Orthorhombic Pb5SSe2Te2 from first principles

This crystal was modelled from Ge5SSe2Te2 (Imm2; itself made from GeSe by substitution) by replacing Ge by Pb.

Method
The geometry is from PBEsol (VASP, 500 eV cutoff) under symmetry constraints. Single-point runs followed with the hybrid HSEsol (VASP). Values from the machine-learned potential PET-MAD-S 1.6 follow a separate relaxation.

Computing times, on virtual CPUs of a shared server
Method | k-points | One run
PBEsol (VASP) | 7×7×7 | 3 min on 8 CPUs
TPSS (VASP) | 7×7×7 | 10 min on 4 CPUs
HSEsol (VASP) | 4×4×4 | 11 min on 16 CPUs
PET-MAD-S 1.6 | n/a | under 1 s on 1 CPU
One run is the wall time to compute the 10-atom cell from scratch, at fixed geometry with those k-points, plus any analysis of its bands, orbitals and charges, which differs between methods.

A machine-learned potential finds that this structure, once disturbed, distorts and gains at least 5 meV per atom. Spin-orbit coupling is left out of the properties listed below, though the crystal holds Pb and Te. The formation energy's elemental references include the S8 molecule.

Properties
Method | Band gap (eV) | Formation energy (eV/atom) | Volume per atom (Å³)
PBEsol | 0.19 | −0.446 | 29.86
HSEsol | 0.60 | n/a | n/a
PET-MAD-S 1.6 | n/a | −0.593 | 31.27

The PBEsol gap is so narrow that the bands may be crossed or inverted.

Stability
At 0 K, PET-MAD-S 1.6 finds it unstable, with imaginary vibration at the zone centre (down to 77i cm⁻¹).

Structure
The crystal is orthorhombic (Imm2). Its primitive cell in POSCAR format:
Pb5SSe2Te2
1.0
-4.3762 0 0
0 6.2292 0
2.1881 -3.1146 -10.9545
S Pb Se Te
1 5 2 2
Direct
0.8034 0.3034 0.6068
0.0015 0.0015 0.0029
0.5959 0.5959 0.1917
0.2132 0.2132 0.4264
0.7911 0.7911 0.5821
0.3972 0.3972 0.7944
0.9979 0.4979 0.9958
0.1964 0.6964 0.3928
0.6068 0.1068 0.2135
0.3967 0.8967 0.7935